Relaxed structures: Bi3SbTe6

A uniaxial stress strained a sheet of Bi3SbTe6 along a shortest lattice vector. Positive strain is tensile. The atoms and the rest of the lattice relaxed, so that the only stress is the imposed one.

A sheet of Bi3SbTe6, -2.4% uniaxial strain along a shortest lattice vector, relaxed in PBE (GPAW):
10
Lattice="0 -7.661 0 4.2829 0 0 0 0 20.5191" pbc="T T F"
Te 2.141 -6.427 6.479
Te 0 -2.626 6.461
Bi 2.141 -1.303 8.186
Bi 0 -5.141 8.263
Te 2.141 -3.809 10.33
Te 0 -0.02 10.306
Bi 2.141 -6.34 12.335
Sb 0 -2.539 12.367
Te 2.141 -1.292 14.046
Te 0 -4.976 14.076

A sheet of Bi3SbTe6, -1.2% uniaxial strain along a shortest lattice vector, relaxed in PBE (GPAW):
10
Lattice="0 -7.6389 0 4.3356 0 0 0 0 20.5191" pbc="T T F"
Te 2.168 -6.381 6.496
Te 0 -2.59 6.478
Bi 2.168 -1.283 8.194
Bi 0 -5.11 8.271
Te 2.168 -3.798 10.33
Te 0 -0.02 10.305
Bi 2.168 -6.34 12.327
Sb 0 -2.549 12.359
Te 2.168 -1.316 14.029
Te 0 -4.989 14.059

A sheet of Bi3SbTe6, +1.2% uniaxial strain along a shortest lattice vector, relaxed in PBE (GPAW):
10
Lattice="0 -7.5925 0 4.4409 0 0 0 0 20.5191" pbc="T T F"
Te 2.22 -6.287 6.53
Te 0 -2.518 6.512
Bi 2.22 -1.243 8.212
Bi 0 -5.046 8.286
Te 2.22 -3.775 10.33
Te 0 -0.019 10.305
Bi 2.22 -6.335 12.312
Sb 0 -2.567 12.341
Te 0 -5.014 14.025
Te 2.22 -1.362 13.995

A sheet of Bi3SbTe6, +2.4% uniaxial strain along a shortest lattice vector, relaxed in PBE (GPAW):
10
Lattice="0 -7.5695 0 4.4935 0 0 0 0 20.5191" pbc="T T F"
Te 2.247 -6.241 6.547
Te 0 -2.483 6.529
Bi 2.247 -1.224 8.22
Bi 0 -5.016 8.293
Te 2.247 -3.764 10.33
Te 0 -0.018 10.305
Bi 2.247 -6.332 12.304
Sb 0 -2.575 12.333
Te 0 -5.025 14.009
Te 2.247 -1.384 13.978

A sheet of Bi3SbTe6, +2.4% uniaxial strain along a shortest lattice vector, other dimensions held, relaxed in PBE (GPAW):
10
Lattice="0 -7.6168 0 4.4935 0 0 0 0 20.5191" pbc="T T F"
Te 0 -2.51 6.543
Te 2.247 -6.293 6.559
Bi 2.247 -1.239 8.227
Bi 0 -5.054 8.299
Te 2.247 -3.789 10.329
Te 0 -0.017 10.306
Bi 2.247 -6.364 12.299
Sb 0 -2.585 12.326
Te 0 -5.043 13.997
Te 2.247 -1.382 13.966
